Relaxed structures: HfZr2Ga2

Films of HfZr2Ga2 with (100) faces were cut to different thicknesses. Each has the bulk's composition, and bare surfaces. Indices refer to the conventional cell of the ordered crystal (P4/mbm). The in-plane lattice was held at the bulk's, and all atoms relaxed.

The (100) surface of HfZr2Ga2 (P4/mbm), 3.6 Å film, relaxed in r2SCAN:
5
Lattice="7.266 0 0 0 3.7252 0 0 0 15.5401" pbc="T T F"
Ga 2.822 0 6.716
Zr 5.054 1.863 6.87
Hf 0 0 7.77
Zr 2.212 1.863 8.671
Ga 4.444 0 8.824

The (100) surface of HfZr2Ga2 (P4/mbm), 3.6 Å film, relaxed in PBEsol:
5
Lattice="7.2092 0 0 0 3.6817 0 0 0 15.5401" pbc="T T F"
Ga 2.812 0 6.699
Zr 5.049 1.841 6.895
Hf 0 0 7.77
Zr 2.16 1.841 8.645
Ga 4.397 0 8.841

The (100) surface of HfZr2Ga2 (P4/mbm), 7.2 Å film, relaxed in r2SCAN:
10
Lattice="7.266 0 0 0 3.7252 0 0 0 19.1449" pbc="T T F"
Zr 4.914 1.863 6.618
Ga 2.776 0 6.815
Hf 7.225 0 7.783
Ga 4.526 0 8.696
Zr 2.357 1.863 9.022
Zr 5.99 1.863 10.123
Ga 0.893 0 10.448
Hf 3.592 0 11.362
Ga 6.409 0 12.33
Zr 1.281 1.863 12.527

The (100) surface of HfZr2Ga2 (P4/mbm), 7.2 Å film, relaxed in PBEsol:
10
Lattice="7.2092 0 0 0 3.6817 0 0 0 19.1449" pbc="T T F"
Zr 4.91 1.841 6.655
Ga 2.752 0 6.806
Hf 7.164 0 7.815
Ga 4.481 0 8.698
Zr 2.32 1.841 9.012
Zr 5.924 1.841 10.133
Ga 0.877 0 10.447
Hf 3.559 0 11.329
Ga 6.357 0 12.339
Zr 1.306 1.841 12.489

The (100) surface of HfZr2Ga2 (P4/mbm), 10.8 Å film, relaxed in r2SCAN:
15
Lattice="7.266 0 0 0 3.7252 0 0 0 22.7496" pbc="T T F"
Zr 4.965 1.863 6.601
Ga 2.834 0 6.797
Hf 7.265 0 7.777
Ga 4.548 0 8.695
Zr 2.362 1.863 8.98
Zr 6.027 1.863 10.08
Ga 0.922 0 10.483
Hf 3.633 0 11.375
Ga 6.344 0 12.267
Zr 1.239 1.863 12.67
Zr 4.904 1.863 13.77
Ga 2.718 0 14.054
Hf 0.001 0 14.973
Ga 4.432 0 15.952
Zr 2.301 1.863 16.149

The (100) surface of HfZr2Ga2 (P4/mbm), 10.8 Å film, relaxed in PBEsol:
15
Lattice="7.2092 0 0 0 3.6817 0 0 0 22.7496" pbc="T T F"
Zr 4.964 1.841 6.651
Ga 2.818 0 6.796
Hf 0.006 0 7.826
Ga 4.506 0 8.715
Zr 2.339 1.841 8.989
Zr 5.977 1.841 10.087
Ga 0.921 0 10.496
Hf 3.605 0 11.375
Ga 6.288 0 12.254
Zr 1.232 1.841 12.663
Zr 4.87 1.841 13.761
Ga 2.703 0 14.035
Hf 7.204 0 14.924
Ga 4.391 0 15.954
Zr 2.245 1.841 16.098
